Relaxed structures: MnCuSb

In MnCuSb, one Sb atom in 8 was replaced by As, Sn or Bi. All runs used one cell of 24 atoms, in which the atoms and the lattice relaxed.

As substituting for Sb in MnCuSb (F-43m), 1 in 8, spin-polarized, not the ground state, relaxed in PBEsol:
{"group": "F-43m", "cell": {"a": 11.886}, "sites": [["As", "4a", 0, 0, 0], ["Cu", "16e", 0.1207, 0.1207, 0.8793], ["Cu", "16e", 0.125, 0.125, 0.375], ["Mn", "4c", 0.25, 0.25, 0.25], ["Mn", "4d", 0.25, 0.25, 0.75], ["Mn", "24f", 0, 0, 0.2487], ["Sb", "4b", 0, 0, 0.5], ["Sb", "24g", 0.0008, 0.25, 0.75]]}

As substituting for Sb in MnCuSb (F-43m), 1 in 8, spin-polarized, not the ground state, relaxed in r2SCAN:
{"group": "F-43m", "cell": {"a": 12.114}, "sites": [["As", "4a", 0, 0, 0], ["Cu", "16e", 0.1218, 0.1218, 0.8782], ["Cu", "16e", 0.1248, 0.1248, 0.3752], ["Mn", "4c", 0.25, 0.25, 0.25], ["Mn", "4d", 0.25, 0.25, 0.75], ["Mn", "24f", 0, 0, 0.2477], ["Sb", "4b", 0, 0, 0.5], ["Sb", "24g", 0, 0.25, 0.75]]}

Sn substituting for Sb in MnCuSb (F-43m), 1 in 8, spin-polarized, not the ground state, relaxed in PBEsol:
{"group": "F-43m", "cell": {"a": 11.94}, "sites": [["Cu", "16e", 0.1249, 0.1249, 0.3751], ["Cu", "16e", 0.1254, 0.1254, 0.8746], ["Mn", "4c", 0.25, 0.25, 0.25], ["Mn", "4d", 0.25, 0.25, 0.75], ["Mn", "24f", 0, 0, 0.248], ["Sb", "4b", 0, 0, 0.5], ["Sb", "24g", 0.0002, 0.25, 0.75], ["Sn", "4a", 0, 0, 0]]}

Sn substituting for Sb in MnCuSb (F-43m), 1 in 8, spin-polarized, not the ground state, relaxed in r2SCAN:
{"group": "F-43m", "cell": {"a": 12.164}, "sites": [["Cu", "16e", 0.1248, 0.1248, 0.3752], ["Cu", "16e", 0.1251, 0.1251, 0.8749], ["Mn", "4c", 0.25, 0.25, 0.25], ["Mn", "4d", 0.25, 0.25, 0.75], ["Mn", "24f", 0, 0, 0.2473], ["Sb", "4b", 0, 0, 0.5], ["Sb", "24g", 0.0004, 0.25, 0.75], ["Sn", "4a", 0, 0, 0]]}

Bi substituting for Sb in MnCuSb (F-43m), 1 in 8, spin-polarized, not the ground state, relaxed in PBEsol:
{"group": "F-43m", "cell": {"a": 11.993}, "sites": [["Bi", "4a", 0, 0, 0], ["Cu", "16e", 0.1253, 0.1253, 0.3747], ["Cu", "16e", 0.1275, 0.1275, 0.8725], ["Mn", "4c", 0.25, 0.25, 0.25], ["Mn", "4d", 0.25, 0.25, 0.75], ["Mn", "24f", 0, 0, 0.2526], ["Sb", "4b", 0, 0, 0.5], ["Sb", "24g", 0.0004, 0.25, 0.25]]}

Bi substituting for Sb in MnCuSb (F-43m), 1 in 8, spin-polarized, not the ground state, relaxed in r2SCAN:
{"group": "F-43m", "cell": {"a": 12.223}, "sites": [["Bi", "4a", 0, 0, 0], ["Cu", "16e", 0.1252, 0.1252, 0.3748], ["Cu", "16e", 0.1274, 0.1274, 0.8726], ["Mn", "4c", 0.25, 0.25, 0.25], ["Mn", "4d", 0.25, 0.25, 0.75], ["Mn", "24f", 0, 0, 0.2516], ["Sb", "4b", 0, 0, 0.5], ["Sb", "24g", 0.0002, 0.25, 0.25]]}
